Relaxed structures: InAl3PAs3

In InAl3PAs3, one As atom in 18 (site 6 of 6) was replaced by S, Se or Sb. All runs used one cell of 48 atoms, in which the atoms and the lattice relaxed.

InAl3PAs3 (Cm), relaxed in PBE (VASP):
{"group": "Cm", "cell": {"a": 7.083, "b": 4.09, "c": 26.859, "beta": 95.03}, "sites": [["Al", "2a", 0.1252, 0, 0.3756], ["Al", "2a", 0.1254, 0.5, 0.8761], ["Al", "2a", 0.2511, 0, 0.7531], ["Al", "2a", 0.3742, 0, 0.1225], ["Al", "2a", 0.4996, 0, 0.4988], ["Al", "2a", 0.4998, 0.5, 0.9993], ["As", "2a", 0.0944, 0.5, 0.7833], ["As", "2a", 0.2175, 0.5, 0.1525], ["As", "2a", 0.2204, 0, 0.6611], ["As", "2a", 0.3432, 0, 0.0297], ["As", "2a", 0.4686, 0, 0.4059], ["As", "2a", 0.4688, 0.5, 0.9065], ["In", "2a", 0.2507, 0.5, 0.2523], ["In", "2a", 0.3738, 0.5, 0.6214], ["P", "2a", 0.0956, 0, 0.2871], ["P", "2a", 0.3417, 0.5, 0.525]]}

S substituting for As (site 6 of 6) in InAl3PAs3 (Cm), 1 in 18, relaxed in PBE (VASP):
48
Lattice="6.1404 -3.5452 0.0091 6.1414 3.5469 0.0046 -2.017 1.1645 26.6777" pbc="T T T"
As 6.153 -1.178 0.758
As 4.09 2.367 0.757
As 8.191 2.353 0.758
Al 6.159 -1.175 3.255
Al 8.192 2.347 3.255
Al 4.086 2.369 3.253
As 4.104 -2.362 4.045
As 2.051 1.173 4.04
As 6.139 1.184 4.046
In 4.106 -2.37 6.725
In 2.059 1.174 6.72
In 6.153 1.176 6.726
P 0.011 -0.006 7.645
P 4.105 -0.006 7.65
P 8.2 -0.006 7.652
Al 0.012 -0.007 10.019
Al 4.106 -0.007 10.023
Al 8.2 -0.006 10.027
As 2.058 -1.189 10.831
As 6.153 -1.188 10.835
As 4.106 2.358 10.831
Al 6.154 -1.187 13.321
Al 4.108 2.357 13.316
Al 8.2 2.357 13.321
P 4.106 -2.37 14.019
P 2.059 1.175 14.014
P 6.153 1.176 14.022
In 4.109 -2.372 16.595
In 2.063 1.174 16.591
In 6.156 1.174 16.605
As 0.015 -0.004 17.663
As 4.105 -0.011 17.667
As 8.206 -0.009 17.671
Al 0.023 -0.003 20.12
Al 4.108 -0.018 20.125
Al 8.218 -0.016 20.127
As 6.163 -1.176 20.938
As 4.131 2.344 20.928
As 8.195 2.343 20.938
Al 2.078 -1.194 23.396
Al 6.167 -1.202 23.401
Al 4.116 2.352 23.39
As 2.075 1.169 24.193
S 6.168 1.167 24.197
As 10.26 1.166 24.202
Al 6.177 1.162 26.649
Al -2.014 1.163 26.659
Al 2.08 1.164 26.663

Se substituting for As (site 6 of 6) in InAl3PAs3 (Cm), 1 in 18, relaxed in PBE (VASP):
48
Lattice="6.1534 -3.5526 0.0091 6.1541 3.554 0.0046 -2.0212 1.1669 26.7309" pbc="T T T"
Al 8.211 -0.003 0.076
As 2.054 -1.182 0.787
As 6.153 -1.188 0.792
As 4.112 2.364 0.79
Al 6.165 -1.182 3.29
Al 4.101 2.37 3.286
Al 8.21 2.359 3.29
As 4.108 -2.37 4.074
As 2.055 1.181 4.069
As 6.157 1.183 4.074
In 2.063 1.179 6.75
In 6.167 1.178 6.754
In 10.268 1.178 6.759
P 0.011 -0.007 7.668
P 4.114 -0.006 7.673
P 8.216 -0.006 7.679
Al 0.012 -0.007 10.042
Al 4.115 -0.007 10.047
Al 8.217 -0.006 10.053
As 2.063 -1.191 10.851
As 6.165 -1.191 10.856
As 4.115 2.362 10.851
Al 2.064 -1.192 13.337
Al 6.167 -1.191 13.341
Al 4.116 2.362 13.337
P 4.114 -2.375 14.039
P 2.063 1.178 14.035
P 6.166 1.178 14.036
In 4.118 -2.378 16.618
In 2.067 1.176 16.613
In 6.17 1.176 16.617
As 0.015 -0.008 17.675
As 4.117 -0.009 17.68
As 8.22 -0.008 17.684
Al 0.023 -0.007 20.133
Al 4.12 -0.016 20.137
Al 8.231 -0.014 20.141
As 6.176 -1.189 20.945
As 4.13 2.353 20.936
As 8.221 2.353 20.945
Al 6.179 -1.283 23.406
Al 2.15 -1.157 23.401
Al 4.058 2.395 23.396
As 2.078 1.171 24.247
Se 6.18 1.17 24.241
As 10.281 1.169 24.256
Al -2.018 1.165 26.725
Al 2.084 1.166 26.729

Sb substituting for As (site 6 of 6) in InAl3PAs3 (Cm), 1 in 18, relaxed in PBE (VASP):
48
Lattice="6.156 -3.5542 0.0008 6.1562 3.5545 0.0004 -2.0495 1.1833 26.8462" pbc="T T T"
Al 0 0 0
Al 4.104 0 0.001
Al 8.208 0 0.127
As 2.052 -1.164 0.848
As 6.138 -1.195 0.848
As 4.122 2.359 0.848
Al 2.052 -1.17 3.333
Al 6.144 -1.192 3.333
Al 4.117 2.362 3.333
As 2.052 1.194 4.129
As 6.165 1.18 4.129
As 10.252 1.18 4.13
In 2.052 1.187 6.8
In 6.159 1.183 6.799
In 10.258 1.184 6.8
P 0 -0.001 7.72
P 4.105 0 7.72
P 8.208 0 7.728
Al 0.001 -0.001 10.091
Al 4.105 0 10.092
Al 8.209 0 10.097
As 2.054 -1.184 10.897
As 6.156 -1.187 10.897
As 4.105 2.369 10.897
Al 2.055 -1.184 13.381
Al 6.157 -1.188 13.381
Al 4.104 2.37 13.381
P 4.105 -2.37 14.082
P 2.054 1.184 14.082
P 6.158 1.184 14.067
In 6.158 1.184 16.643
In 4.106 -2.37 16.666
In 2.054 1.184 16.666
As 4.114 0.004 17.711
As 8.202 0.004 17.712
As 6.158 3.545 17.711
Al 4.111 0.002 20.174
Al 8.205 0.002 20.175
Al 6.158 3.548 20.174
As 2.069 -1.177 20.976
As 6.158 -1.203 20.976
As 4.091 2.377 20.976
Al 6.158 -1.313 23.459
Al 2.164 -1.122 23.459
Al 3.996 2.432 23.459
As 4.106 -2.371 24.344
As 2.054 1.184 24.344
Sb 6.158 1.184 24.332
